Relaxed structures: Mg4ZnO5

The amount of F in Mg4ZnO5 was varied, by putting it in place of one O atom (site 3 of 3) in cells of 30 and 10 atoms. In each cell the atoms and the lattice relaxed.

F substituting for O (site 3 of 3) in Mg4ZnO5 (R-3m), 6.67% F, relaxed in PBEsol (VASP):
30
Lattice="0.0001 -5.2038 0.0001 -4.5065 -2.6018 0.0003 -1.5016 -0.867 -12.3792" pbc="T T T"
Mg -3.005 -5.2 -11.16
Mg -4.504 -2.604 -11.16
Mg -1.502 -2.602 -11.16
O -4.505 -4.336 -9.953
O -1.502 -4.336 -9.954
O -3.004 -1.735 -9.954
Mg -4.506 -6.071 -8.747
Mg -3.004 -3.469 -8.708
Mg -1.502 -0.867 -8.747
O -3.004 -5.201 -7.542
O -4.503 -2.603 -7.542
O -1.504 -2.603 -7.542
Zn -3.004 -6.844 -6.285
Zn -4.588 -4.383 -6.285
Zn -1.42 -4.383 -6.285
O -4.507 -6.071 -4.873
O -1.502 -0.868 -4.874
F -3.005 -3.469 -4.552
Mg -4.563 -7.773 -3.635
Mg -3.004 -5.269 -3.635
Mg -1.446 -2.569 -3.635
O -3.004 -6.938 -2.425
O -4.507 -4.337 -2.425
O -1.501 -4.337 -2.425
Mg -4.506 -6.071 -1.196
Mg -3.005 -3.469 -1.219
Mg -1.502 -0.867 -1.196
O -3.004 -5.203 0.001
O -4.506 -2.602 0.001
O -1.503 -2.602 0

F substituting for O (site 3 of 3) in Mg4ZnO5 (R-3m), 20% F, relaxed in PBEsol (VASP) (doubtful):
10
Lattice="1.4872 2.5759 0 1.4872 -2.5759 0 1.4872 -0.8586 -14.1264" pbc="T T T"
O 1.487 -0.859 -14.06
Mg 2.974 0 -12.836
O 2.974 -1.717 -11.63
Mg 1.487 -0.859 -10.403
O 2.974 0 -9.229
Zn 2.974 -1.717 -7.902
F 1.487 -0.859 -4.552
Mg 2.974 0 -3.576
O 1.487 0.859 -2.366
Mg 1.487 -0.859 -1.141
